Orthorhombic Sb2TeO6 from first principles

Sb2TeO6 was derived from Bi2WO6 (Aea2) by replacing W by Te, then replacing Bi by Sb.

Structure relaxed by r2SCAN in the program VASP. Also run on that structure: the hybrid HSE06 (VASP). Relaxed separately: PBEsol (VASP) and the machine-learned potential MACE-MPA-0+D3(BJ).

Computing times, on virtual CPUs of a shared AMD EPYC server
Method | k-points | One run
r2SCAN (VASP) | 4×5×5 | 3.4 min on 8 CPUs
PBEsol (VASP) | 4×5×5 | 3.4 min on 2 CPUs
SCAN (VASP) | 4×5×5 | 9.5 min on 2 CPUs
TASK (VASP) | 4×5×5 | 5.7 min on 2 CPUs
HSE06 (VASP) | 3×3×3 | 12 min on 16 CPUs
DSH (VASP) | 3×3×3 | 14 min on 16 CPUs
MACE-MPA-0+D3(BJ) | n/a | under 1 s on 1 CPU
One run is the wall time to compute the 18-atom cell from scratch, at fixed geometry with those k-points, plus any analysis of its bands, orbitals and charges, which differs between methods. One run of DSH (VASP) leaves out the run for its permittivity.

Spin-orbit coupling is left out of the properties listed below, though the crystal holds Sb and Te. Optical values are for the mean permittivity over polarisations, from direct transitions, broadened by 0.1 eV or more, and lack excitons, local fields and phonons. They have a k-mesh of their own (6×8×8), which can leave them a few per cent off. For HSE06 they come from the transitions of r2SCAN, all moved by the difference between the direct gaps, which can jump by a few tenths of an eV where that gap changes its k-point or its bands. The onset of absorption is not the band gap. In tests on known crystals, it was typically 23% too low in PBEsol and 8% too low in r2SCAN, but 9% too high with the hybrid HSE06. In tests on transparent crystals, the index at 589 nm was typically 11% too high in PBEsol and 6% too high in r2SCAN, and 3 or 4% off with the hybrid HSE06. In tests on known crystals, the index and extinction at 193 nm were typically 0.1 off, and at times 0.6. A method whose gap is too narrow can find absorption in a crystal that is really transparent at that wavelength.

The crystal is orthorhombic, Aea2 (No. 41), with a = 4.944 Å, b = 18.282 Å, c = 5.397 Å. Its sites are O 8b (0.151, 0.0950, 0.401), 8b (0.334, 0.2194, 0.211), 8b (0.248, 0.4642, 0.176); Te 4a (0, 0, 0.427); Sb 8b (0.038, 0.1691, 0.028). Sb has 5 O at 1.99 to 2.49 Å; Te has 6 O at 1.89 to 1.95 Å.

Property | r2SCAN | HSE06 | PBEsol | MACE-MPA-0+D3(BJ)
Band gap (eV) | 0.96 | 1.57 | 0.53 | n/a
Formation energy (eV/atom) | −1.283 | n/a | −1.235 | −1.395
Volume per atom (Å³) | 13.55 | n/a | 13.50 | 14.00
Onset of strong absorption (10 per μm), in eV | 3.25 | 3.67 | 2.37 | n/a
Reflectance at 589 nm (%) | 17.5 | 16.9 | 21.8 | n/a
Refractive index at 589 nm | 2.42 | 2.39 | 2.72 | n/a
Extinction coefficient at 193 nm | 1.37 | 1.08 | 1.27 | n/a

In r2SCAN the gap is nearly direct; the valence edge is mainly O p and Sb s; the conduction edge is mainly O p and Te s. The hybrid DSH in the program VASP disagrees on the band gap, giving 2.06 eV.

At 0 K, MACE-MPA-0+D3(BJ) finds it unstable, with imaginary vibration at the zone centre (down to 61i cm⁻¹).